AgH2PO4 (Fdd2)

This crystal was derived from KH2PO4 (Fdd2) by replacing K by Ag.

The geometry is from HSE06 (VASP, 520 eV cutoff) under symmetry constraints. Single-point runs followed with mBEEF (VASP). Values from r2SCAN (VASP) and PBEsol (VASP) follow a separate relaxation.

Computing times, on virtual CPUs of a shared Intel Xeon server
Method | k-points | One run
HSE06 (VASP) | 3×3×3 | 10 min on 16 CPUs
PBEsol (VASP) | 6×6×6 | 3.2 min on 2 CPUs
r2SCAN (VASP) | 6×6×6 | 3.2 min on 4 CPUs
mBEEF (VASP) | 6×6×6 | 6 min on 2 CPUs
HSE06+BSE (VASP) | 4×4×4 | 19 min on 16 CPUs
One run is the wall time to compute the 16-atom cell from scratch, at fixed geometry with those k-points, plus any analysis of its bands, orbitals and charges, which differs between methods. Semilocal runs correct the energies, forces and stresses of HSE06 (VASP) for a coarse k-mesh, and a single run's time leaves them out. The time of a method with +BSE in its name includes its semilocal bands and screening, but not the run whose gap it borrows.

A machine-learned potential finds that this structure, once disturbed, distorts and gains at least 16 meV per atom. The formation energy's elemental references include orthorhombic P. mBEEF is a meta-GGA that was fitted to molecules, solids and adsorption together. mBEEF typically makes a semiconductor's gap 0.5 eV too narrow. The HSE06 k-mesh is coarse, which can put its gap about 0.05 eV off.

Orthorhombic, Fdd2 (No. 43), with a = 10.284 Å, b = 10.395 Å, c = 6.534 Å
H 16b (0.3102, 0.0307, 0.129)
O 16b (0.1164, 0.0370, 0.623), 16b (0.2123, 0.1329, 0.142)
P 8a (0, 0, 0.768)
Ag 8a (0, 0, 0.244)

Property | HSE06 | r2SCAN | mBEEF | PBEsol
Band gap (eV) | 4.74 | 3.36 | 3.52 | 2.75
Formation energy (eV/atom) | −1.486 | −1.502 | n/a | −1.434
Volume per atom (Å³) | 10.91 | 10.36 | n/a | 10.21
Harmonic-mean electron mass (m_e) | n/a | 0.493 | n/a | 0.476

In HSE06 the gap is indirect; the conduction edge is mainly Ag s and O s. The machine-learned potential MACE-MPA-0 has no result, as it relaxes the crystal to another structure. Excitons were added by the Bethe-Salpeter equation (HSE06+BSE, in VASP), on r2SCAN bands moved rigidly to the gap of HSE06. In tests, such excitons' binding energies lay 10 to 90% above those of published calculations. The ions are held still. In a polar crystal their screening weakens the real binding, at times severalfold if it is well under 1 eV. The equation's k-mesh and limited bands can put its refractive index 5% off, or 10% near the absorption edge. HSE06's gap is often 1 to 3 eV too narrow in a wide-gap crystal, and about 1 eV in a thin film, which puts the excitons too low by as much, and an index up to 15% too high. In HSE06+BSE, the lowest direct exciton's binding energy is 1.95 eV and the mean refractive index at 589 nm is 1.71. The binding energy counts from the smallest direct gap, and that exciton is dark or weak.